Relaxed structures: PNO

Biaxial strain was applied to PNO in the (010) plane. Positive strain is tensile. Indices refer to the conventional cell of the ordered crystal (I212121). On the tetragonal axes of the simpler crystal in which N and O aren't told apart, (010) is of the type {100}. The atoms and the rest of the lattice relaxed, so that the only stress is the imposed one.

PNO (I212121), -1% biaxial strain in the (010) plane, relaxed in r2SCAN (VASP):
{"group": "I2_12_12_1", "cell": {"a": 4.396, "b": 4.772, "c": 6.945}, "sites": [["N", "4a", 0.1477, 0, 0.75], ["O", "4b", 0.25, 0.3776, 0.5], ["P", "4c", 0, 0.25, 0.64]]}

PNO (I212121), -1% biaxial strain in the (010) plane, relaxed in PBEsol (VASP):
{"group": "I2_12_12_1", "cell": {"a": 4.43, "b": 4.804, "c": 6.969}, "sites": [["N", "4a", 0.1481, 0, 0.75], ["O", "4b", 0.25, 0.3787, 0.5], ["P", "4c", 0, 0.25, 0.6401]]}

PNO (I212121), -1% biaxial strain in the (010) plane, relaxed in HSE06 (VASP):
{"group": "I2_12_12_1", "cell": {"a": 4.447, "b": 4.824, "c": 6.945}, "sites": [["N", "4a", 0.1376, 0, 0.75], ["O", "4b", 0.25, 0.3691, 0.5], ["P", "4c", 0, 0.25, 0.6398]]}

PNO (I212121), +1% biaxial strain in the (010) plane, relaxed in r2SCAN (VASP):
{"group": "I2_12_12_1", "cell": {"a": 4.485, "b": 4.769, "c": 7.085}, "sites": [["N", "4a", 0.138, 0, 0.75], ["O", "4b", 0.25, 0.3695, 0.5], ["P", "4c", 0, 0.25, 0.6385]]}

PNO (I212121), +1% biaxial strain in the (010) plane, relaxed in PBEsol (VASP):
{"group": "I2_12_12_1", "cell": {"a": 4.52, "b": 4.805, "c": 7.109}, "sites": [["N", "4a", 0.1379, 0, 0.75], ["O", "4b", 0.25, 0.3701, 0.5], ["P", "4c", 0, 0.25, 0.6386]]}

PNO (I212121), +1% biaxial strain in the (010) plane, relaxed in HSE06 (VASP):
{"group": "I2_12_12_1", "cell": {"a": 4.537, "b": 4.829, "c": 7.085}, "sites": [["N", "4a", 0.1268, 0, 0.75], ["O", "4b", 0.25, 0.3597, 0.5], ["P", "4c", 0, 0.25, 0.6384]]}

PNO (I212121), +2% biaxial strain in the (010) plane, relaxed in r2SCAN (VASP):
{"group": "I2_12_12_1", "cell": {"a": 4.529, "b": 4.769, "c": 7.155}, "sites": [["N", "4a", 0.133, 0, 0.75], ["O", "4b", 0.25, 0.3651, 0.5], ["P", "4c", 0, 0.25, 0.6378]]}

PNO (I212121), +2% biaxial strain in the (010) plane, relaxed in PBEsol (VASP):
{"group": "I2_12_12_1", "cell": {"a": 4.565, "b": 4.808, "c": 7.18}, "sites": [["N", "4a", 0.1326, 0, 0.75], ["O", "4b", 0.25, 0.3654, 0.5], ["P", "4c", 0, 0.25, 0.638]]}

PNO (I212121), +2% biaxial strain in the (010) plane, relaxed in HSE06 (VASP):
{"group": "I2_12_12_1", "cell": {"a": 4.582, "b": 4.833, "c": 7.155}, "sites": [["N", "4a", 0.1212, 0, 0.75], ["O", "4b", 0.25, 0.3547, 0.5], ["P", "4c", 0, 0.25, 0.6377]]}

PNO (I212121), +2% biaxial strain in the (010) plane, other dimensions held, relaxed in r2SCAN (VASP):
{"group": "I2_12_12_1", "cell": {"a": 4.529, "b": 4.769, "c": 7.155}, "sites": [["N", "4a", 0.133, 0, 0.75], ["O", "4b", 0.25, 0.3651, 0.5], ["P", "4c", 0, 0.25, 0.6378]]}

PNO (I212121), +2% biaxial strain in the (010) plane, other dimensions held, relaxed in PBEsol (VASP):
{"group": "I2_12_12_1", "cell": {"a": 4.565, "b": 4.804, "c": 7.18}, "sites": [["N", "4a", 0.1329, 0, 0.75], ["O", "4b", 0.25, 0.3656, 0.5], ["P", "4c", 0, 0.25, 0.6379]]}

PNO (I212121), +2% biaxial strain in the (010) plane, other dimensions held, relaxed in HSE06 (VASP):
{"group": "I2_12_12_1", "cell": {"a": 4.582, "b": 4.827, "c": 7.155}, "sites": [["N", "4a", 0.1218, 0, 0.75], ["O", "4b", 0.25, 0.3551, 0.5], ["P", "4c", 0, 0.25, 0.6376]]}
